Trigonal TiCr2SiC4 from first principles

TiCr2SiC4 was derived from TiMo2SiC4 (P3m1; itself made from SiC by substitution) by replacing Mo by Cr.

Method
Our DFT code relaxed the cell in r2SCAN, with our DFT code's soft PAW datasets, plane waves to 500 eV, Gaussian smearing of 0.1 eV. A copy was also relaxed with the hybrid HSE06 (our DFT code) and PBEsol (our DFT code).

Computing times, on virtual CPUs of a shared AMD EPYC server
Method | k-points | One run
r2SCAN (our DFT code) | 13×13×4 | 62 s on 1 CPU
PBEsol (our DFT code) | 13×13×4 | 34 s on 1 CPU
r2SCAN (our DFT code, second run) | 13×13×4 | 46 s on 1 CPU
HSE06 (our DFT code) | 11×11×3 | 46 s on 4 CPUs
RPA@r2SCAN (VASP) | n/a | not given
PBEsol+DMFT (w2dynamics) | 16×16×4 | not given
One run is the wall time to compute the 8-atom cell from scratch, at fixed geometry with those k-points, plus any analysis of its bands, orbitals and charges, which differs between methods. The RPA's time for a cell covers about twenty starts of its program, on the primitive cell and several k-meshes, which count as one run. DMFT's k-points and times are for primitive cells, which can have fewer atoms, and one run covers its bands and all the iterations of its loop.

The properties listed below are for a state with no moment on Cr. The formation energy's elemental references include diamond-cubic C. HSE06 tends to make a metal's bands too wide and its moments too large, so a GGA is often nearer to measurement. The density of states is a broadened average over interpolated bands, and can be 20% or more from the value at the Fermi level itself.

Properties
Property | r2SCAN | HSE06 | PBEsol
Formation energy (eV/atom) | 0.129 | 0.417 | 0.170
Volume per atom (Å³) | 10.88 | 10.69 | 10.71
Bulk modulus (GPa) | n/a | 217 | 208
Density of states at E_F (states/eV per atom) | 0.34 | 0.14 | 0.41
Shear modulus (GPa) | n/a | 79 | 66
Debye temperature from elasticity (K) | n/a | 639 | 587

It has no band gap in r2SCAN, and the states at the Fermi level are mainly Cr d. It has none in HSE06 either. The machine-learned potential SevenNet-0 disagrees on the shear modulus, giving 31 GPa. Dynamical mean-field theory (PBEsol+DMFT in w2dynamics; U = 4.5 eV and J = 0.7 eV on Cr d; U = 3.7 eV and J = 0.57 eV on Ti d) describes the paramagnet at 600 K. Such results depend on U and J. The paramagnet is a Fermi liquid. It has a mass enhancement of 1.2 and no large unscreened d moment.

Stability
At 0 K, r2SCAN finds no imaginary vibration at the zone centre. In r2SCAN it is unstable against its elements. The RPA's numerical error is about 5 meV per atom in a crystal with a clear gap and 15 in one without, or at times three times that, so it doesn't resolve smaller differences. Its formation energies count from magnetic elements whose own energies can be 0.1 to 0.2 eV per atom off. In RPA@r2SCAN (VASP), at the r2SCAN geometry, this crystal's formation energy from the elements is 0.218 eV/atom.

Structure
The crystal is trigonal (P3m1). Its primitive cell in extended XYZ format, in Å:
8
Lattice="3.207 0 0 -1.6035 2.7773 0 0 0 9.7758" pbc="T T T"
C 0 0 7.187
C 1.603 0.926 2.294
C 0 1.852 4.683
C 0 1.852 0.24
Si 0 1.852 6.656
Ti 0 0 9.296
Cr 1.603 0.926 4.135
Cr 0 1.852 2.187